Relaxed structures: ZrTi2NiSi4

One point defect at a time was put into ZrTi2NiSi4: Ni vacancy; Zr vacancy. The perfect cell has 32 atoms. Its lattice was held, and the atoms relaxed.

ZrTi2NiSi4 (Pm), relaxed in r2SCAN:
{"group": "Pm", "cell": {"a": 5.102, "b": 3.688, "c": 6.316, "beta": 96.39}, "sites": [["Ni", "1b", 0.0716, 0.5, 0.8559], ["Si", "1a", 0.172, 0, 0.5905], ["Si", "1a", 0.3221, 0, 0.9858], ["Si", "1b", 0.6344, 0.5, 0.9405], ["Si", "1b", 0.8857, 0.5, 0.469], ["Ti", "1a", 0.6763, 0, 0.6781], ["Ti", "1a", 0.8611, 0, 0.1754], ["Zr", "1b", 0.377, 0.5, 0.3047]]}

ZrTi2NiSi4 (Pm), relaxed in PBEsol:
{"group": "Pm", "cell": {"a": 5.085, "b": 3.682, "c": 6.25, "beta": 96.93}, "sites": [["Ni", "1b", 0.0688, 0.5, 0.8584], ["Si", "1a", 0.177, 0, 0.589], ["Si", "1a", 0.3196, 0, 0.9886], ["Si", "1b", 0.63, 0.5, 0.9393], ["Si", "1b", 0.8865, 0.5, 0.4674], ["Ti", "1a", 0.6807, 0, 0.6769], ["Ti", "1a", 0.8609, 0, 0.1741], ["Zr", "1b", 0.3766, 0.5, 0.3061]]}

ZrTi2NiSi4 (Pm), relaxed in r2SCAN+rVV10:
{"group": "Pm", "cell": {"a": 5.095, "b": 3.682, "c": 6.297, "beta": 96.51}, "sites": [["Ni", "1b", 0.0708, 0.5, 0.8563], ["Si", "1a", 0.1728, 0, 0.5904], ["Si", "1a", 0.3219, 0, 0.986], ["Si", "1b", 0.6335, 0.5, 0.9403], ["Si", "1b", 0.886, 0.5, 0.4689], ["Ti", "1a", 0.6769, 0, 0.6777], ["Ti", "1a", 0.8613, 0, 0.1752], ["Zr", "1b", 0.3768, 0.5, 0.3051]]}

A neutral Ni vacancy in ZrTi2NiSi4 (Pm), 32-atom cell, relaxed in r2SCAN:
31
Lattice="-4.7354 0 6.0269 5.4529 0 6.5839 -5.0942 7.376 -0.2785" pbc="T T T"
Ti -1.524 0.088 1.878
Ti -1.524 3.6 1.878
Si -4.106 3.663 2.315
Si -4.085 7.37 2.455
Si -5.542 5.55 2.99
Si -0.415 1.844 3.358
Zr -2.997 1.844 4.237
Zr -2.985 5.484 4.198
Zr 2.133 1.844 4.54
Ti -5.594 3.736 4.79
Ti -5.563 7.355 4.902
Ti -0.468 3.709 5.18
Si -3.18 0.029 6.273
Si -3.18 3.659 6.273
Si -6.648 5.52 6.304
Si -5.116 1.844 6.359
Si 1.991 0.004 6.472
Si 1.991 3.684 6.472
Si -1.504 1.844 6.587
Si -1.554 5.544 6.583
Ni -4.379 5.542 6.928
Ni 0.716 5.522 7.206
Ni 0.788 1.844 7.298
Ti -1.251 0.008 8.236
Ti -1.251 3.68 8.236
Si -3.726 3.694 8.76
Si 1.347 0.025 8.899
Si -5.184 5.514 9.295
Si -0.113 1.844 9.599
Zr -2.627 5.58 10.503
Ti -5.235 7.328 11.096

A neutral Ni vacancy in ZrTi2NiSi4 (Pm), 32-atom cell, relaxed in PBEsol (doubtful: a reported test of magnetic order or of stability may not show what is said of it):
31
Lattice="-4.6895 0 5.9387 5.4636 0 6.5375 -5.0766 7.3646 -0.2994" pbc="T T T"
Ti -1.503 0.086 1.862
Ti -1.503 3.597 1.862
Si -4.063 3.659 2.281
Si -4.041 7.362 2.41
Si -5.509 5.543 2.933
Si -0.404 1.841 3.33
Zr -2.958 5.479 4.132
Zr -2.974 1.841 4.175
Zr 2.138 1.841 4.479
Ti -5.556 3.736 4.718
Ti -5.515 7.336 4.828
Ti -0.438 3.711 5.128
Si -3.15 0.031 6.178
Si -3.15 3.651 6.178
Si -6.617 5.512 6.216
Si -5.063 1.841 6.28
Si 2.019 0.018 6.394
Si 2.019 3.664 6.394
Si -1.472 1.841 6.505
Si -1.54 5.535 6.515
Ni -4.343 5.538 6.809
Ni 0.734 5.509 7.109
Ni 0.814 1.841 7.212
Ti -1.188 0.013 8.144
Ti -1.188 3.67 8.144
Si -3.654 3.685 8.648
Si 1.401 0.023 8.819
Si -5.122 5.504 9.171
Si -0.066 1.841 9.51
Zr -2.571 5.568 10.37
Ti -5.169 7.311 10.956

A neutral Ni vacancy in ZrTi2NiSi4 (Pm), 32-atom cell, relaxed in r2SCAN+rVV10:
31
Lattice="-4.7219 0 6.0037 5.4515 0 6.5698 -5.0867 7.3649 -0.283" pbc="T T T"
Ti -1.519 0.087 1.874
Ti -1.519 3.596 1.874
Si -4.094 3.657 2.305
Si -4.073 7.359 2.443
Si -5.529 5.542 2.975
Si -0.41 1.841 3.347
Zr -2.989 1.841 4.22
Zr -2.976 5.475 4.181
Zr 2.134 1.841 4.525
Ti -5.581 3.732 4.772
Ti -5.548 7.344 4.883
Ti -0.461 3.703 5.166
Si -3.172 0.03 6.251
Si -5.102 1.841 6.337
Si -3.172 3.652 6.251
Si -6.638 5.513 6.281
Si 1.996 0.007 6.452
Si 1.996 3.675 6.452
Si -1.498 1.841 6.567
Si -1.551 5.534 6.564
Ni -4.369 5.536 6.896
Ni 0.718 5.512 7.179
Ni 0.791 1.841 7.273
Ti -1.236 0.009 8.211
Ti -1.236 3.674 8.211
Si -3.708 3.688 8.73
Si 1.357 0.025 8.874
Si -5.164 5.506 9.261
Si -0.1 1.841 9.572
Zr -2.611 5.572 10.467
Ti -5.216 7.316 11.059

A neutral Zr vacancy in ZrTi2NiSi4 (Pm), 32-atom cell, relaxed in r2SCAN:
31
Lattice="-4.7354 0 6.0269 5.4529 0 6.5839 -5.0942 7.376 -0.2785" pbc="T T T"
Ti -1.395 0.238 1.771
Ti -1.395 3.45 1.771
Si -4.054 3.727 2.109
Si -5.497 5.624 2.804
Si 1.119 0.119 3.104
Si -0.467 1.844 3.548
Zr -3.152 1.844 4.046
Zr -2.943 5.432 4.127
Ti -5.636 4.05 4.78
Ti -5.577 7.257 4.925
Ti -0.542 7.014 5.058
Ti -0.483 3.807 5.203
Si -5.351 1.844 5.979
Si -3.365 0.036 6.212
Si 2.096 0.162 6.199
Si 2.096 3.527 6.199
Si -3.365 3.652 6.212
Si -1.466 1.844 6.479
Si -6.88 5.577 6.463
Si -1.786 5.487 6.741
Ni -4.44 5.656 6.789
Ni 0.654 5.408 7.067
Ni 0.972 1.844 7.301
Ni -3.546 1.844 7.651
Ti -1.168 0.206 8.323
Ti -1.168 3.482 8.323
Si -3.695 7.337 8.415
Si -3.616 3.569 9.131
Si -5.138 5.44 9.11
Si -0.778 1.844 10.256
Zr -2.584 5.632 10.432

A neutral Zr vacancy in ZrTi2NiSi4 (Pm), 32-atom cell, relaxed in PBEsol (doubtful: a reported test of magnetic order or of stability may not show what is said of it):
31
Lattice="-4.6895 0 5.9387 5.4636 0 6.5375 -5.0766 7.3646 -0.2994" pbc="T T T"
Ti -1.347 0.256 1.783
Ti -1.347 3.427 1.783
Si -3.998 3.734 2.024
Si -5.444 5.62 2.744
Si 1.167 0.151 3.142
Si -0.483 1.841 3.6
Zr -3.188 1.841 3.939
Zr -2.9 5.404 4.052
Ti -5.595 4.047 4.703
Ti -5.55 7.181 4.863
Ti -0.518 7 5.002
Ti -0.473 3.866 5.163
Si -5.29 1.841 5.899
Si 2.129 0.237 6.021
Si 2.129 3.445 6.021
Si -3.332 0.038 6.13
Si -3.332 3.644 6.13
Si -1.413 1.841 6.359
Si -6.883 5.518 6.415
Si -1.806 5.529 6.714
Ni -4.41 5.643 6.683
Ni 0.666 5.404 6.983
Ni 1.006 1.841 7.214
Ni -3.482 1.841 7.565
Ti -1.101 0.212 8.217
Ti -1.101 3.47 8.217
Si -3.611 7.313 8.262
Si -5.057 5.427 8.982
Si -3.522 3.531 9.081
Si -0.808 1.841 10.166
Zr -2.513 5.643 10.291

A neutral Zr vacancy in ZrTi2NiSi4 (Pm), 32-atom cell, relaxed in r2SCAN+rVV10:
31
Lattice="-4.7219 0 6.0037 5.4515 0 6.5698 -5.0867 7.3649 -0.283" pbc="T T T"
Ti -1.378 0.241 1.771
Ti -1.378 3.441 1.771
Si -4.036 3.725 2.084
Si -5.475 5.617 2.787
Si 1.132 0.128 3.119
Si -0.467 1.841 3.555
Zr -3.157 1.841 4.017
Zr -2.928 5.416 4.105
Ti -5.622 4.046 4.76
Ti -5.57 7.234 4.91
Ti -0.536 7.001 5.043
Ti -0.483 3.813 5.193
Si -5.328 1.841 5.958
Si -3.359 0.037 6.193
Si 2.102 0.179 6.155
Si 2.102 3.504 6.155
Si -3.359 3.645 6.193
Si -1.461 1.841 6.449
Si -6.882 5.557 6.45
Si -1.795 5.49 6.733
Ni -4.433 5.65 6.756
Ni 0.654 5.397 7.039
Ni 0.972 1.841 7.27
Ni -3.531 1.841 7.634
Ti -1.152 0.209 8.297
Ti -1.152 3.474 8.297
Si -3.672 7.323 8.37
Si -3.59 3.555 9.122
Si -5.11 5.43 9.073
Si -0.791 1.841 10.237
Zr -2.563 5.632 10.392
